Hf3VC4 (I4/mmm)

Hf3VC4 was derived from Hf3TaC4 (I4/mmm; itself made from HfC by substitution) by replacing Ta by V.

The geometry is from r2SCAN (our DFT code, 500 eV cutoff) under symmetry constraints. Single-point runs followed with the hybrid HSE06 (our DFT code). Values from PBEsol (our DFT code) and the machine-learned potential PET-OMat-S follow a separate relaxation.

Computing times, on virtual CPUs of a shared AMD EPYC server
Method | k-points | One run
r2SCAN (our DFT code) | 11×11×11 | 79 s on 1 CPU
PBEsol (our DFT code) | 11×11×11 | 61 s on 1 CPU
r2SCAN+SOC (our DFT code) | 11×11×11 | 85 s on 2 CPUs
HSE06 (our DFT code) | 9×9×9 | 43 s on 8 CPUs
PET-OMat-S | n/a | under 1 s on 1 CPU
PBEsol+DMFT (w2dynamics) | 12×12×12 | not given
One run is the wall time to compute the 8-atom cell from scratch, at fixed geometry with those k-points, plus any analysis of its bands, orbitals and charges, which differs between methods. DMFT's k-points and times are for primitive cells, which can have fewer atoms, and one run covers its bands and all the iterations of its loop.

The formation energy's elemental references include diamond-cubic C. HSE06 tends to make a metal's bands too wide and its moments too large, so a GGA is often nearer to measurement. The density of states is a broadened average over interpolated bands, and can be 20% or more from the value at the Fermi level itself.

data_Hf3VC4
_symmetry_space_group_name_H-M 'I4/mmm'
_symmetry_Int_Tables_number 139
_cell_length_a 4.547
_cell_length_b 4.547
_cell_length_c 9.023
_cell_angle_alpha 90
_cell_angle_beta 90
_cell_angle_gamma 90
loop_
_atom_site_label
_atom_site_fract_x
_atom_site_fract_y
_atom_site_fract_z
C1 0 0.5 0
C2 0 0 0.2557
Hf1 0 0.5 0.25
Hf2 0 0 0
V1 0 0 0.5

At 0 K, PBEsol finds an imaginary vibration in a supercell of 512 atoms, which may only come from too few k-points, though PBEsol in the program VASP finds no imaginary vibration at the zone centre.

Property | r2SCAN | HSE06 | PBEsol | PET-OMat-S
Formation energy (eV/atom) | −0.885 | n/a | −0.771 | −0.780
Volume per atom (Å³) | 11.66 | n/a | 11.41 | 11.72
Bulk modulus (GPa) | n/a | n/a | 257 | 243
Density of states at E_F (states/eV per atom) | 0.33 | 0.24 | 0.35 | n/a
Shear modulus (GPa) | n/a | n/a | 189 | 178
Debye temperature from elasticity (K) | n/a | n/a | 591 | 576
Highest phonon at Γ (cm⁻¹) | n/a | n/a | 692 | 680

It has no band gap in r2SCAN, and the states at the Fermi level are mainly V d and C p. It has none in HSE06 either. Dynamical mean-field theory (PBEsol+DMFT in w2dynamics; U = 4.9 eV and J = 0.64 eV on V d) describes the paramagnet at 600 K. Such results depend on U and J. The paramagnet is a Fermi liquid. It has a mass enhancement of 1.1 and no large unscreened d moment.